Relaxed structures: Cs3CoF6

In Cs3CoF6, every Co atom was replaced by Al, Fe or Yb. Each began in the structure of Cs3CoF6, and the atoms and the lattice relaxed within its symmetry.

Cs3FeF6 (Fm-3m), spin-polarized, unstable to distortion according to a learned potential, relaxed in PBE:
{"group": "Fm-3m", "cell": {"a": 9.631}, "sites": [["Cs", "4b", 0, 0, 0.5], ["Cs", "8c", 0.25, 0.25, 0.25], ["F", "24e", 0, 0, 0.2048], ["Fe", "4a", 0, 0, 0]]}
